Relaxed structures: MoN

The amount of O in MoN was varied, by putting it in place of one N atom in cells of 32 and 8 atoms. In each cell the atoms and the lattice relaxed.

MoN (P63/mmc), relaxed in rSCAN (VASP):
{"group": "P6_3/mmc", "cell": {"a": 2.845, "c": 11.382}, "sites": [["Mo", "2a", 0, 0, 0], ["Mo", "2b", 0, 0, 0.25], ["N", "4f", "1/3", "2/3", 0.1299]]}

O substituting for N in MoN (P63/mmc), 6.25% O, relaxed in PBE (VASP):
{"group": "P3m1", "cell": {"a": 5.724, "c": 11.442}, "sites": [["Mo", "1b", "1/3", "2/3", 0.2491], ["Mo", "1b", "1/3", "2/3", 0.4995], ["Mo", "1b", "1/3", "2/3", 0.7498], ["Mo", "1b", "1/3", "2/3", 0.998], ["Mo", "3d", 0.3325, 0.1662, 0.7512], ["Mo", "3d", 0.3329, 0.1665, 0.0006], ["Mo", "3d", 0.3393, 0.1696, 0.2479], ["Mo", "3d", 0.3438, 0.1719, 0.5044], ["N", "1a", 0, 0, 0.1304], ["N", "1c", "2/3", "1/3", 0.6278], ["N", "1c", "2/3", "1/3", 0.8708], ["N", "3d", 0.1664, 0.3327, 0.6291], ["N", "3d", 0.1668, 0.3335, 0.871], ["N", "3d", 0.5006, 0.0011, 0.3699], ["N", "3d", 0.5007, 0.0014, 0.1273], ["O", "1a", 0, 0, 0.3706]]}

O substituting for N in MoN (P63/mmc), 25% O, relaxed in PBE (VASP):
8
Lattice="2.8439 0 0 -1.422 2.4629 0 0 0 11.7415" pbc="T T T"
N 0 1.642 1.433
Mo 0 0 2.793
O 0 1.642 4.403
Mo 0 0 6.027
N 1.422 0.821 7.411
Mo 0 0 8.843
N 1.422 0.821 10.228
Mo 0 0 11.699

O substituting for N in MoN (P63/mmc), 25% O, relaxed in rSCAN (VASP):
8
Lattice="2.8263 0 0 -1.4131 2.4476 0 0 0 11.6981" pbc="T T T"
N 0 1.632 1.434
Mo 0 0 2.794
O 0 1.632 4.385
Mo 0 0 5.995
N 1.413 0.816 7.388
Mo 0 0 8.807
N 1.413 0.816 10.182
Mo 0 0 11.657
